Relaxed structures: CsSnI3

In CsSnI3, every Sn atom was replaced by Ge or Pb. Each began in the structure of CsSnI3, and the atoms and the lattice relaxed within its symmetry.

CsSnI3 (P4/mbm), unstable to distortion according to a learned potential, relaxed in PBE (Quantum ESPRESSO):
{"group": "P4/mbm", "cell": {"a": 8.755, "c": 6.392}, "sites": [["Cs", "2d", 0, 0.5, 0], ["I", "2a", 0, 0, 0], ["I", "4h", 0.1958, 0.3042, 0.5], ["Sn", "2b", 0, 0, 0.5]]}

CsGeI3 (P4/mbm), unstable to distortion according to a learned potential, relaxed in PBE (Quantum ESPRESSO):
{"group": "P4/mbm", "cell": {"a": 8.452, "c": 6.054}, "sites": [["Cs", "2d", 0, 0.5, 0], ["Ge", "2b", 0, 0, 0.5], ["I", "2a", 0, 0, 0], ["I", "4h", 0.2288, 0.2712, 0.5]]}

CsGeI3 (P4/mbm), held on the lattice of CsSnI3, relaxed in PBE (Quantum ESPRESSO):
{"group": "P4/mbm", "cell": {"a": 8.754, "c": 6.392}, "sites": [["Cs", "2d", 0, 0.5, 0], ["Ge", "2b", 0, 0, 0.5], ["I", "2a", 0, 0, 0], ["I", "4h", 0.235, 0.265, 0.5]]}
